Relaxed structures: La2O3

Biaxial strain was applied to La2O3 in the (10-10) plane. Positive strain is tensile. The atoms and the rest of the lattice relaxed, so that the only stress is the imposed one.

La2O3 (P-3m1), relaxed in r2SCAN+D4 (VASP):
{"group": "P-3m1", "cell": {"a": 3.924, "c": 6.089}, "sites": [["La", "2d", "1/3", "2/3", 0.2456], ["O", "1a", 0, 0, 0], ["O", "2d", "1/3", "2/3", 0.6465]]}

La2O3 (P-3m1), -0.75% biaxial strain in the (10-10) plane, relaxed in PBEsol (VASP):
{"group": "C2/m", "cell": {"a": 6.822, "b": 3.875, "c": 5.991, "beta": 90.4}, "sites": [["La", "4i", 0.1642, 0, 0.2447], ["O", "2b", 0, 0.5, 0], ["O", "4i", 0.1659, 0, 0.6468]]}

La2O3 (P-3m1), -0.75% biaxial strain in the (10-10) plane, relaxed in r2SCAN+D4 (VASP):
{"group": "C2/m", "cell": {"a": 6.857, "b": 3.895, "c": 6.041, "beta": 90.43}, "sites": [["La", "4i", 0.1639, 0, 0.245], ["O", "2b", 0, 0.5, 0], ["O", "4i", 0.166, 0, 0.6473]]}

La2O3 (P-3m1), +0.75% biaxial strain in the (10-10) plane, relaxed in PBEsol (VASP):
{"group": "C2/m", "cell": {"a": 6.707, "b": 3.934, "c": 6.081, "beta": 90.43}, "sites": [["La", "4i", 0.1693, 0, 0.7539], ["O", "2b", 0, 0.5, 0], ["O", "4i", 0.1674, 0, 0.3546]]}

La2O3 (P-3m1), +0.75% biaxial strain in the (10-10) plane, relaxed in r2SCAN+D4 (VASP):
{"group": "C2/m", "cell": {"a": 6.74, "b": 3.954, "c": 6.132, "beta": 90.46}, "sites": [["La", "4i", 0.1696, 0, 0.7537], ["O", "2b", 0, 0.5, 0], ["O", "4i", 0.1673, 0, 0.3541]]}

La2O3 (P-3m1), +1.5% biaxial strain in the (10-10) plane, relaxed in PBEsol (VASP):
{"group": "C2/m", "cell": {"a": 6.654, "b": 3.963, "c": 6.127, "beta": 90.87}, "sites": [["La", "4i", 0.172, 0, 0.7531], ["O", "2b", 0, 0.5, 0], ["O", "4i", 0.1681, 0, 0.3553]]}

La2O3 (P-3m1), +1.5% biaxial strain in the (10-10) plane, relaxed in r2SCAN+D4 (VASP):
{"group": "C2/m", "cell": {"a": 6.686, "b": 3.984, "c": 6.178, "beta": 90.9}, "sites": [["La", "4i", 0.1721, 0, 0.753], ["O", "2b", 0, 0.5, 0], ["O", "4i", 0.1681, 0, 0.3546]]}

La2O3 (P-3m1), +1.5% biaxial strain in the (10-10) plane, other dimensions held, relaxed in PBEsol (VASP):
{"group": "C2/m", "cell": {"a": 6.763, "b": 3.963, "c": 6.127, "beta": 90.0}, "sites": [["La", "4i", 0.1685, 0, 0.2475], ["O", "2b", 0, 0.5, 0], ["O", "4i", 0.1673, 0, 0.6451]]}

La2O3 (P-3m1), +1.5% biaxial strain in the (10-10) plane, other dimensions held, relaxed in r2SCAN+D4 (VASP):
{"group": "C2/m", "cell": {"a": 6.798, "b": 3.984, "c": 6.178, "beta": 90.0}, "sites": [["La", "4i", 0.1686, 0, 0.2476], ["O", "2b", 0, 0.5, 0], ["O", "4i", 0.1673, 0, 0.6457]]}
